Relaxed structures: InSb5Se4Te5

Sheets with different numbers of (001) layers were taken from layered InSb5Se4Te5, stacked as in the bulk. Indices refer to the conventional cell of the ordered crystal (Cm). Each sheet stands free in vacuum, and its atoms and in-plane lattice relaxed.

InSb5Se4Te5 (Cm), relaxed in rVV10 (our DFT code):
{"group": "Cm", "cell": {"a": 22.104, "b": 4.256, "c": 11.167, "beta": 115.73}, "sites": [["In", "2a", 0.4063, 0, 0.8172], ["Sb", "2a", 0.0696, 0, 0.7995], ["Sb", "2a", 0.0924, 0.5, 0.1933], ["Sb", "2a", 0.2366, 0.5, 0.8098], ["Sb", "2a", 0.2666, 0, 0.1974], ["Sb", "2a", 0.4301, 0.5, 0.1826], ["Se", "2a", 0.0166, 0.5, 0.3401], ["Se", "2a", 0.1483, 0, 0.657], ["Se", "2a", 0.3351, 0, 0.9983], ["Se", "2a", 0.4928, 0.5, 0.9844], ["Te", "2a", 0.1667, 0.5, 0.006], ["Te", "2a", 0.1863, 0, 0.3656], ["Te", "2a", 0.3131, 0.5, 0.6476], ["Te", "2a", 0.3629, 0.5, 0.369], ["Te", "2a", 0.4768, 0, 0.6323]]}

InSb5Se4Te5 (Cm), relaxed in HSE06+D3 (VASP):
{"group": "Cm", "cell": {"a": 21.539, "b": 4.128, "c": 11.196, "beta": 114.92}, "sites": [["In", "2a", 0.0905, 0.5, 0.1806], ["Sb", "2a", 0.0722, 0, 0.8228], ["Sb", "2a", 0.2339, 0.5, 0.8108], ["Sb", "2a", 0.2602, 0, 0.1788], ["Sb", "2a", 0.4095, 0, 0.8132], ["Sb", "2a", 0.4285, 0.5, 0.1966], ["Se", "2a", 0.0093, 0, 0.0173], ["Se", "2a", 0.1662, 0.5, 0.9976], ["Se", "2a", 0.3471, 0.5, 0.3272], ["Se", "2a", 0.487, 0, 0.6727], ["Te", "2a", 0.0207, 0.5, 0.3599], ["Te", "2a", 0.1393, 0, 0.6402], ["Te", "2a", 0.1842, 0, 0.3395], ["Te", "2a", 0.3177, 0.5, 0.6488], ["Te", "2a", 0.3336, 0, 0.9939]]}

A sheet of InSb5Se4Te5 (Cm), 1 layer, relaxed in r2SCAN+D3(BJ) (our DFT code):
15
Lattice="10.9574 0.0028 0 -0.7831 4.0651 0 0 0 20.4172" pbc="T T F"
Te 9.362 1.803 6.52
Te 2.304 0.444 6.722
Se 5.414 3.151 6.845
Sb 7.757 3.602 8.174
Sb 4.647 0.895 8.359
In 0.717 2.246 8.368
Se 0.114 0.022 10.038
Se 3.103 2.706 10.21
Te 7.072 1.362 10.267
Sb 2.349 0.452 12.012
Sb 9.519 1.834 12.091
Sb 5.439 3.156 12.166
Se 0.86 2.274 13.55
Te 7.959 3.641 13.794
Te 4.605 0.887 13.906

A sheet of InSb5Se4Te5 (Cm), 1 layer, relaxed in rVV10 (our DFT code):
15
Lattice="11.1708 0.0021 0 -0.7986 4.1457 0 0 0 20.4172" pbc="T T F"
Te 9.552 1.84 6.452
Te 2.347 0.452 6.653
Se 5.52 3.213 6.761
Sb 7.911 3.674 8.131
Sb 4.746 0.914 8.307
In 0.733 2.291 8.328
Se 0.1 0.019 10.048
Se 3.171 2.761 10.209
Te 7.213 1.389 10.268
Sb 2.392 0.461 12.045
Sb 9.7 1.869 12.141
Sb 5.546 3.218 12.214
Se 0.879 2.319 13.618
Te 8.105 3.711 13.874
Te 4.691 0.904 13.972

A sheet of InSb5Se4Te5 (Cm), 1 layer, relaxed in HSE06+D3 (VASP):
15
Lattice="11.0271 0.0337 0 -0.7766 4.0313 0 0 0 20.4172" pbc="T T F"
Te 9.322 1.796 6.443
Te 2.351 0.453 6.773
Se 5.436 3.138 6.898
In 0.555 2.197 8.239
Sb 7.78 3.589 8.166
Sb 4.693 0.904 8.435
Se 0.155 0.03 9.966
Te 7.156 1.378 10.272
Se 3.269 2.72 10.33
Sb 2.381 0.459 12.057
Sb 9.615 1.852 12.117
Sb 5.429 3.136 12.106
Se 0.894 2.263 13.562
Te 8.095 3.65 13.78
Te 4.623 0.891 13.878

A sheet of InSb5Se4Te5 (Cm), 2 layers, relaxed in r2SCAN+D3(BJ) (our DFT code):
30
Lattice="10.9706 0.0029 0 -0.784 4.0698 0 0 0 30.4807" pbc="T T F"
Te 9.356 1.802 6.436
Te 2.298 0.443 6.671
Se 5.398 3.15 6.796
Sb 7.765 3.606 8.096
Sb 4.641 0.894 8.309
In 0.686 2.242 8.3
Se 0.101 0.019 9.961
Te 7.093 1.366 10.186
Se 3.101 2.708 10.176
Sb 2.334 0.45 11.969
Sb 9.523 1.834 12.043
Sb 5.447 3.16 12.052
Se 0.84 2.272 13.519
Te 7.957 3.643 13.734
Te 4.629 0.892 13.8
Te 3.027 2.693 16.674
Te 6.965 1.342 16.847
Se 10.096 4.055 16.961
Sb 2.222 0.428 18.335
Sb 9.32 1.795 18.482
In 5.354 3.142 18.488
Se 4.775 0.92 20.165
Se 7.778 3.609 20.328
Te 0.749 2.255 20.408
Sb 7.003 1.349 22.125
Sb 3.209 2.729 22.222
Sb 10.084 4.053 22.3
Se 5.519 3.173 23.659
Te 2.439 0.47 23.922
Te 9.252 1.782 24.034

A sheet of InSb5Se4Te5 (Cm), 2 layers, relaxed in rVV10 (our DFT code):
30
Lattice="11.2082 0.0013 0 -0.8016 4.1612 0 0 0 30.4807" pbc="T T F"
Te 9.572 1.844 6.413
Te 2.336 0.45 6.651
Se 5.505 3.218 6.757
Sb 7.938 3.687 8.089
Sb 4.743 0.914 8.294
In 0.711 2.295 8.318
Se 0.068 0.013 10.018
Te 7.25 1.397 10.219
Se 3.15 2.765 10.216
Sb 2.366 0.456 12.046
Sb 9.716 1.872 12.134
Sb 5.572 3.231 12.127
Se 0.84 2.32 13.64
Te 4.727 0.911 13.889
Te 8.106 3.719 13.863
Te 3.092 2.753 16.582
Te 7.128 1.373 16.728
Se 10.337 4.149 16.826
Sb 2.276 0.438 18.273
Sb 9.544 1.839 18.38
In 5.489 3.215 18.411
Se 4.869 0.938 20.138
Se 7.956 3.69 20.267
Te 0.766 2.305 20.379
Sb 7.157 1.379 22.105
Sb 3.283 2.79 22.225
Sb 10.311 4.144 22.323
Se 5.648 3.246 23.67
Te 2.489 0.48 23.956
Te 9.447 1.82 24.06
